Relaxed structures: Y6C3Se2

One point defect at a time was put into Y6C3Se2: C vacancy (site 2 of 2); Se vacancy; B interstitial. The perfect cell has 33 atoms. Its lattice was held, and the atoms relaxed.

Y6C3Se2 (C2/m), relaxed in r2SCAN:
{"group": "C2/m", "cell": {"a": 6.442, "b": 11.158, "c": 6.899, "beta": 108.22}, "sites": [["C", "2a", 0, 0, 0], ["C", "4g", 0, 0.3311, 0], ["Se", "4h", 0, 0.1661, 0.5], ["Y", "4i", 0.235, 0.5, 0.1998], ["Y", "8j", 0.2335, 0.1673, 0.2026]]}

Y6C3Se2 (C2/m), relaxed in PBEsol:
{"group": "C2/m", "cell": {"a": 6.356, "b": 11.012, "c": 6.848, "beta": 108.13}, "sites": [["C", "2a", 0, 0, 0], ["C", "4g", 0, 0.331, 0], ["Se", "4h", 0, 0.1659, 0.5], ["Y", "4i", 0.2365, 0.5, 0.1992], ["Y", "8j", 0.2323, 0.1682, 0.2024]]}

A neutral C vacancy (site 2 of 2) in Y6C3Se2 (C2/m), 33-atom cell, relaxed in r2SCAN:
32
Lattice="-1.062 -5.5792 -6.5527 -1.062 5.5792 -6.5527 8.6005 0 -6.5506" pbc="T T T"
Se 5.397 1.838 -16.38
Y 3.341 -1.849 -14.451
Y -0.023 0.107 -14.461
Y 3.236 1.852 -14.463
Y 6.47 3.726 -14.461
Y 6.477 -3.707 -14.425
Y 6.475 -0.008 -14.41
C 4.286 -3.681 -13.098
C 4.292 -0.014 -13.095
C 4.315 3.692 -13.116
Y 5.379 1.872 -11.782
Y 5.386 -1.853 -11.747
Y 2.217 0.107 -11.749
Se 0.011 -3.689 -9.856
Se 3.206 -1.851 -9.848
Se 3.245 1.89 -9.801
Se 0.05 3.728 -9.809
Se 6.459 3.72 -9.827
Y 0.997 1.7 -7.953
Y 1.072 -1.851 -7.879
Y 4.314 -0.003 -7.901
C 2.159 -3.708 -6.552
C 2.159 0.028 -6.552
C -1.03 1.898 -6.558
C -1.036 5.565 -6.561
C -1.06 -1.887 -6.541
Y 0.02 -3.727 -5.194
Y 3.246 -1.851 -5.225
Y 0.003 -0.003 -5.203
Y 6.443 -0.008 -5.245
Y 3.321 1.7 -5.151
Y -0.086 3.73 -5.206

A neutral C vacancy (site 2 of 2) in Y6C3Se2 (C2/m), 33-atom cell, relaxed in PBEsol:
32
Lattice="-1.0472 -5.506 -6.5082 -1.0472 5.506 -6.5082 8.4873 0 -6.5072" pbc="T T T"
Se 5.327 1.813 -16.27
Y 3.295 -1.836 -14.351
Y -0.03 0.098 -14.357
Y 3.202 1.839 -14.363
Y 6.394 3.665 -14.359
Y 6.4 -3.644 -14.325
Y 6.378 -0.007 -14.312
C 4.231 -3.633 -13.009
C 7.441 -1.861 -13.001
C 4.236 -0.014 -13.007
C 4.261 3.645 -13.03
Y 5.308 -1.841 -11.672
Y 2.198 0.098 -11.675
Y 5.302 1.862 -11.707
Se 0.009 -3.645 -9.786
Se 3.164 -1.824 -9.778
Se 6.375 3.669 -9.761
Se 3.206 1.861 -9.738
Se 0.051 3.682 -9.746
Y 0.996 1.695 -7.893
Y 1.066 -1.837 -7.824
Y 4.243 -0.003 -7.839
C 2.131 -3.66 -6.508
C 2.131 0.028 -6.508
C -1.016 1.873 -6.515
C -1.021 5.492 -6.517
Y 0.013 -3.667 -5.16
Y 3.196 -1.837 -5.192
Y 0.019 -0.003 -5.177
Y 6.372 -0.007 -5.211
Y -0.08 3.67 -5.173
Y 3.266 1.695 -5.123

A neutral Se vacancy in Y6C3Se2 (C2/m), 33-atom cell, relaxed in r2SCAN:
32
Lattice="-1.062 -5.5792 -6.5527 -1.062 5.5792 -6.5527 8.6005 0 -6.5506" pbc="T T T"
Se 5.443 -1.883 -16.375
Se 5.396 1.859 -16.377
Y 6.476 -3.732 -14.417
Y 3.258 -1.863 -14.439
Y 0.03 0.016 -14.424
Y 6.457 -0.006 -14.421
Y 3.242 1.867 -14.437
Y 6.477 3.722 -14.429
C 4.318 -3.698 -13.104
C -2.116 -0.004 -13.086
C 4.318 -0.004 -13.104
C 4.318 3.708 -13.104
Y 5.377 -1.863 -11.769
Y 2.179 -0.006 -11.787
Y 5.393 1.867 -11.771
Se 3.193 -1.883 -9.833
Se 3.24 1.859 -9.832
Y 1.066 -1.862 -7.883
Y 4.301 -0.011 -7.88
Y 1.082 1.868 -7.897
C 2.141 -3.703 -6.559
C 2.151 -0.004 -6.571
C 2.145 3.706 -6.566
C -1.048 -1.873 -6.539
C -1.045 1.876 -6.546
Y 0.014 -3.711 -5.207
Y 3.22 -1.858 -5.226
Y 0.004 0.016 -5.234
Y 6.458 -0.011 -5.222
Y 3.221 1.847 -5.239
Y 0.031 3.717 -5.222
Se 1.079 -1.802 -3.276

A neutral Se vacancy in Y6C3Se2 (C2/m), 33-atom cell, relaxed in PBEsol:
32
Lattice="-1.0472 -5.506 -6.5082 -1.0472 5.506 -6.5082 8.4873 0 -6.5072" pbc="T T T"
Se 5.393 -1.868 -16.262
Y 6.394 -3.679 -14.299
Y 3.227 -1.846 -14.346
Y 0.027 0.017 -14.308
Y 6.354 -0.006 -14.318
Y 3.208 1.856 -14.336
Y 6.399 3.662 -14.328
C 4.262 -3.65 -13.016
C -2.082 -0.008 -12.988
C 4.262 -0.004 -13.016
C 4.262 3.658 -13.016
Y 5.297 -1.846 -11.685
Y 2.17 -0.006 -11.713
Y 5.316 1.856 -11.695
Se 6.371 -3.67 -9.757
Se 3.131 -1.868 -9.769
Se 3.2 1.836 -9.766
Y 1.074 1.854 -7.855
Y 1.055 -1.846 -7.817
Y 4.236 -0.015 -7.83
C 2.112 -3.649 -6.513
C -1.036 -1.85 -6.486
C 2.119 -0.008 -6.537
C -1.028 1.857 -6.503
C 2.12 3.656 -6.53
Y 0.01 -3.652 -5.161
Y 3.172 -1.844 -5.195
Y 0.009 0.017 -5.216
Y 6.383 -0.015 -5.185
Y 3.177 1.827 -5.225
Y 0.029 3.66 -5.199
Se 1.065 -1.755 -3.254

A neutral B interstitial in Y6C3Se2 (C2/m), 33-atom cell, relaxed in r2SCAN:
{"group": "P-1", "cell": {"a": 8.671, "b": 8.671, "c": 10.811, "alpha": 68.87, "beta": 68.87, "gamma": 80.09}, "sites": [["B", "1f", 0.5, 0, 0.5], ["C", "1a", 0, 0, 0], ["C", "2i", 0.0008, 0.3321, 0.6674], ["C", "2i", 0.321, 0.3336, 0.3279], ["C", "2i", 0.3331, 0.674, 0.9925], ["C", "2i", 0.3623, 0.9974, 0.631], ["Se", "2i", 0.0087, 0.6684, 0.8298], ["Se", "2i", 0.3326, 0.0032, 0.1532], ["Se", "2i", 0.3383, 0.6658, 0.4936], ["Y", "2i", 0.0116, 0.3612, 0.4202], ["Y", "2i", 0.0168, 0.689, 0.0865], ["Y", "2i", 0.0196, 0.0238, 0.7578], ["Y", "2i", 0.2771, 0.0283, 0.4119], ["Y", "2i", 0.3078, 0.6478, 0.2414], ["Y", "2i", 0.3116, 0.3104, 0.5679], ["Y", "2i", 0.3144, 0.9774, 0.9079], ["Y", "2i", 0.3504, 0.3603, 0.0821], ["Y", "2i", 0.3701, 0.6883, 0.7474]]}

A neutral B interstitial in Y6C3Se2 (C2/m), 33-atom cell, relaxed in PBEsol:
{"group": "P-1", "cell": {"a": 8.589, "b": 8.589, "c": 10.695, "alpha": 68.64, "beta": 68.64, "gamma": 79.74}, "sites": [["B", "1f", 0.5, 0, 0.5], ["C", "1a", 0, 0, 0], ["C", "2i", 0.001, 0.3317, 0.6674], ["C", "2i", 0.3211, 0.3329, 0.3279], ["C", "2i", 0.333, 0.6735, 0.9928], ["C", "2i", 0.3593, 0.9974, 0.6335], ["Se", "2i", 0.0088, 0.6675, 0.83], ["Se", "2i", 0.3334, 0.0036, 0.1516], ["Se", "2i", 0.3398, 0.6652, 0.493], ["Y", "2i", 0.0104, 0.3614, 0.4201], ["Y", "2i", 0.0193, 0.6887, 0.0856], ["Y", "2i", 0.0194, 0.0219, 0.7582], ["Y", "2i", 0.2765, 0.0268, 0.4122], ["Y", "2i", 0.3063, 0.6485, 0.2418], ["Y", "2i", 0.3115, 0.3097, 0.5663], ["Y", "2i", 0.3145, 0.9765, 0.9066], ["Y", "2i", 0.3501, 0.3597, 0.0836], ["Y", "2i", 0.3695, 0.6906, 0.7461]]}
